Relaxed structures: LuGaSn2

In LuGaSn2, every Ga atom was replaced by Cu, Cd, In or Hg. Each began in the structure of LuGaSn2, and the atoms and the lattice relaxed within its symmetry.

LuCuSn2 (P4/nmm), relaxed in PBEsol:
{"group": "P4/nmm", "origin": 2, "cell": {"a": 4.29, "c": 9.015}, "sites": [["Cu", "2a", 0.25, 0.75, 0], ["Lu", "2c", 0.25, 0.25, 0.7688], ["Sn", "2b", 0.25, 0.75, 0.5], ["Sn", "2c", 0.25, 0.25, 0.1728]]}

LuCdSn2 (P4/nmm), relaxed in PBEsol:
{"group": "P4/nmm", "origin": 2, "cell": {"a": 4.312, "c": 9.965}, "sites": [["Cd", "2a", 0.25, 0.75, 0], ["Lu", "2c", 0.25, 0.25, 0.7387], ["Sn", "2b", 0.25, 0.75, 0.5], ["Sn", "2c", 0.25, 0.25, 0.2125]]}

LuInSn2 (P4/nmm), relaxed in PBEsol:
{"group": "P4/nmm", "origin": 2, "cell": {"a": 4.384, "c": 9.944}, "sites": [["In", "2a", 0.25, 0.75, 0], ["Lu", "2c", 0.25, 0.25, 0.7418], ["Sn", "2b", 0.25, 0.75, 0.5], ["Sn", "2c", 0.25, 0.25, 0.2357]]}

LuHgSn2 (P4/nmm), relaxed in PBEsol:
{"group": "P4/nmm", "origin": 2, "cell": {"a": 4.364, "c": 9.783}, "sites": [["Hg", "2a", 0.25, 0.75, 0], ["Lu", "2c", 0.25, 0.25, 0.7466], ["Sn", "2b", 0.25, 0.75, 0.5], ["Sn", "2c", 0.25, 0.25, 0.2205]]}

LuHgSn2 (P4/nmm), held on the lattice of LuGaSn2, relaxed in r2SCAN:
{"group": "P4/nmm", "origin": 2, "cell": {"a": 4.389, "c": 9.478}, "sites": [["Hg", "2a", 0.25, 0.75, 0], ["Lu", "2c", 0.25, 0.25, 0.7475], ["Sn", "2b", 0.25, 0.75, 0.5], ["Sn", "2c", 0.25, 0.25, 0.2216]]}

LuHgSn2 (P4/nmm), held on the lattice of LuGaSn2, relaxed in PBEsol:
{"group": "P4/nmm", "origin": 2, "cell": {"a": 4.36, "c": 9.353}, "sites": [["Hg", "2a", 0.25, 0.75, 0], ["Lu", "2c", 0.25, 0.25, 0.7488], ["Sn", "2b", 0.25, 0.75, 0.5], ["Sn", "2c", 0.25, 0.25, 0.2237]]}
